Crystal record: SrSc2TiO6 (R3)

SrSc2TiO6 was built from MgSc2TiO6 (R3; itself made from BiFeO3 by substitution) by replacing Mg by Sr.

How was it computed?
VASP relaxed the cell in LDA, with PBE PAW potentials (O, Sc_sv, Ti_sv, Sr_sv), a 520 eV cutoff, Gaussian smearing of 0.02 eV. That geometry also served for G0W0@PBE (VASP). A copy was also relaxed with the machine-learned potential MACE-MPA-0.

Computing times, on virtual CPUs of a shared server
Method | k-points | One run
LDA (VASP) | 6×6×6 | 2.9 min on 1 CPU
LAK (VASP) | 6×6×6 | 5 min on 2 CPUs
HSE06 (VASP) | 3×3×3 | 7.5 min on 4 CPUs
G0W0@PBE (VASP) | 3×3×3 | 11 min on 16 CPUs
MACE-MPA-0 | n/a | under 1 s on 1 CPU
One run is the wall time to compute the 10-atom cell from scratch, at fixed geometry with those k-points, plus any analysis of its bands, orbitals and charges, which differs between methods.

The G0W0@PBE gap is rough, as its k-mesh is coarse.

Where are the atoms?
{"space_group": "R3 (No. 146, hexagonal axes)", "abc_angstrom": [5.361, 5.361, 14.272], "angles": [90, 90, 120], "sites": [["O", "9b", 0.3636, 0.2513, 0.2181], ["O", "9b", 0.0054, 0.3285, 0.0414], ["Sr", "3a", 0, 0, 0.5183], ["Sc", "3a", 0, 0, 0.778], ["Sc", "3a", 0, 0, 0.2886], ["Ti", "3a", 0, 0, 0.9825]]}

Sr has 3 O at 2.36 Å; Sc has 6 O at 2.00 to 2.17 Å; Ti has 6 O at 1.94 to 2.02 Å.

What does the calculation predict?
Method | Band gap (eV) | Formation energy (eV/atom) | Volume per atom (Å³) | Bulk modulus (GPa)
LDA | 3.46 | −3.668 | 11.84 | n/a
G0W0@PBE | 5.45 | n/a | n/a | n/a
MACE-MPA-0 | n/a | −3.402 | 12.64 | 137

In LDA the gap is direct; the valence edge is mainly O p; the conduction edge is mainly Ti d.

What is known of its stability?
At 0 K, MACE-MPA-0 finds no imaginary vibration in a supercell of 80 atoms.